Relaxed structures: Ti5C2N3

Biaxial strain was applied to Ti5C2N3 in the (0001) plane. Positive strain is tensile. Indices refer to the conventional cell of the ordered crystal (R-3m). On the cubic axes of the simpler crystal in which C and N aren't told apart, (0001) is of the type {111}. The atoms and the rest of the lattice relaxed, so that the only stress is the imposed one.

Ti5C2N3 (R-3m), relaxed in MS2 (VASP):
{"group": "R-3m", "cell": {"a": 3.018, "c": 36.994}, "sites": [["C", "6c", 0, 0, 0.4002], ["N", "3a", 0, 0, 0], ["N", "6c", 0, 0, 0.1991], ["Ti", "3b", 0, 0, 0.5], ["Ti", "6c", 0, 0, 0.1001], ["Ti", "6c", 0, 0, 0.2994]]}

Ti5C2N3 (R-3m), relaxed in LDA (CP2K):
{"group": "R-3m", "cell": {"a": 2.973, "c": 36.446}, "sites": [["C", "6c", 0, 0, 0.4002], ["N", "3a", 0, 0, 0], ["N", "6c", 0, 0, 0.1992], ["Ti", "3b", 0, 0, 0.5], ["Ti", "6c", 0, 0, 0.1001], ["Ti", "6c", 0, 0, 0.2995]]}

Ti5C2N3 (R-3m), -1% biaxial strain in the (0001) plane, relaxed in PBEsol (VASP):
{"group": "R-3m", "cell": {"a": 2.969, "c": 36.976}, "sites": [["C", "6c", 0, 0, 0.4002], ["N", "3a", 0, 0, 0], ["N", "6c", 0, 0, 0.1992], ["Ti", "3b", 0, 0, 0.5], ["Ti", "6c", 0, 0, 0.1001], ["Ti", "6c", 0, 0, 0.2995]]}

Ti5C2N3 (R-3m), -1% biaxial strain in the (0001) plane, relaxed in MS2 (VASP):
{"group": "R-3m", "cell": {"a": 2.988, "c": 37.201}, "sites": [["C", "6c", 0, 0, 0.4002], ["N", "3a", 0, 0, 0], ["N", "6c", 0, 0, 0.1992], ["Ti", "3b", 0, 0, 0.5], ["Ti", "6c", 0, 0, 0.1001], ["Ti", "6c", 0, 0, 0.2994]]}

Ti5C2N3 (R-3m), -1% biaxial strain in the (0001) plane, relaxed in LDA (CP2K):
{"group": "R-3m", "cell": {"a": 2.944, "c": 36.666}, "sites": [["C", "6c", 0, 0, 0.4002], ["N", "3a", 0, 0, 0], ["N", "6c", 0, 0, 0.1992], ["Ti", "3b", 0, 0, 0.5], ["Ti", "6c", 0, 0, 0.1001], ["Ti", "6c", 0, 0, 0.2995]]}

Ti5C2N3 (R-3m), -2% biaxial strain in the (0001) plane, relaxed in PBEsol (VASP):
{"group": "R-3m", "cell": {"a": 2.939, "c": 37.199}, "sites": [["C", "6c", 0, 0, 0.4002], ["N", "3a", 0, 0, 0], ["N", "6c", 0, 0, 0.1992], ["Ti", "3b", 0, 0, 0.5], ["Ti", "6c", 0, 0, 0.1001], ["Ti", "6c", 0, 0, 0.2995]]}

Ti5C2N3 (R-3m), -2% biaxial strain in the (0001) plane, relaxed in MS2 (VASP):
{"group": "R-3m", "cell": {"a": 2.958, "c": 37.417}, "sites": [["C", "6c", 0, 0, 0.4001], ["N", "3a", 0, 0, 0], ["N", "6c", 0, 0, 0.1992], ["Ti", "3b", 0, 0, 0.5], ["Ti", "6c", 0, 0, 0.1], ["Ti", "6c", 0, 0, 0.2994]]}

Ti5C2N3 (R-3m), -2% biaxial strain in the (0001) plane, relaxed in LDA (CP2K):
{"group": "R-3m", "cell": {"a": 2.914, "c": 36.892}, "sites": [["C", "6c", 0, 0, 0.4001], ["N", "3a", 0, 0, 0], ["N", "6c", 0, 0, 0.1993], ["Ti", "3b", 0, 0, 0.5], ["Ti", "6c", 0, 0, 0.1001], ["Ti", "6c", 0, 0, 0.2995]]}

Ti5C2N3 (R-3m), -3% biaxial strain in the (0001) plane, relaxed in PBEsol (VASP):
{"group": "R-3m", "cell": {"a": 2.909, "c": 37.426}, "sites": [["C", "6c", 0, 0, 0.4001], ["N", "3a", 0, 0, 0], ["N", "6c", 0, 0, 0.1993], ["Ti", "3b", 0, 0, 0.5], ["Ti", "6c", 0, 0, 0.1001], ["Ti", "6c", 0, 0, 0.2995]]}

Ti5C2N3 (R-3m), -3% biaxial strain in the (0001) plane, relaxed in MS2 (VASP):
{"group": "R-3m", "cell": {"a": 2.928, "c": 37.645}, "sites": [["C", "6c", 0, 0, 0.4001], ["N", "3a", 0, 0, 0], ["N", "6c", 0, 0, 0.1993], ["Ti", "3b", 0, 0, 0.5], ["Ti", "6c", 0, 0, 0.1], ["Ti", "6c", 0, 0, 0.2994]]}

Ti5C2N3 (R-3m), -3% biaxial strain in the (0001) plane, relaxed in LDA (CP2K):
{"group": "R-3m", "cell": {"a": 2.884, "c": 37.124}, "sites": [["C", "6c", 0, 0, 0.4001], ["N", "3a", 0, 0, 0], ["N", "6c", 0, 0, 0.1993], ["Ti", "3b", 0, 0, 0.5], ["Ti", "6c", 0, 0, 0.1001], ["Ti", "6c", 0, 0, 0.2996]]}

Ti5C2N3 (R-3m), -3% biaxial strain in the (0001) plane, other dimensions held, relaxed in PBEsol (VASP):
{"group": "R-3m", "cell": {"a": 2.909, "c": 36.759}, "sites": [["C", "6c", 0, 0, 0.4001], ["N", "3a", 0, 0, 0], ["N", "6c", 0, 0, 0.1993], ["Ti", "3b", 0, 0, 0.5], ["Ti", "6c", 0, 0, 0.1001], ["Ti", "6c", 0, 0, 0.2996]]}

Ti5C2N3 (R-3m), -3% biaxial strain in the (0001) plane, other dimensions held, relaxed in MS2 (VASP):
{"group": "R-3m", "cell": {"a": 2.928, "c": 36.99}, "sites": [["C", "6c", 0, 0, 0.4001], ["N", "3a", 0, 0, 0], ["N", "6c", 0, 0, 0.1993], ["Ti", "3b", 0, 0, 0.5], ["Ti", "6c", 0, 0, 0.1001], ["Ti", "6c", 0, 0, 0.2995]]}

Ti5C2N3 (R-3m), -3% biaxial strain in the (0001) plane, other dimensions held, relaxed in LDA (CP2K):
{"group": "R-3m", "cell": {"a": 2.884, "c": 36.445}, "sites": [["C", "6c", 0, 0, 0.4001], ["N", "3a", 0, 0, 0], ["N", "6c", 0, 0, 0.1993], ["Ti", "3b", 0, 0, 0.5], ["Ti", "6c", 0, 0, 0.1002], ["Ti", "6c", 0, 0, 0.2996]]}
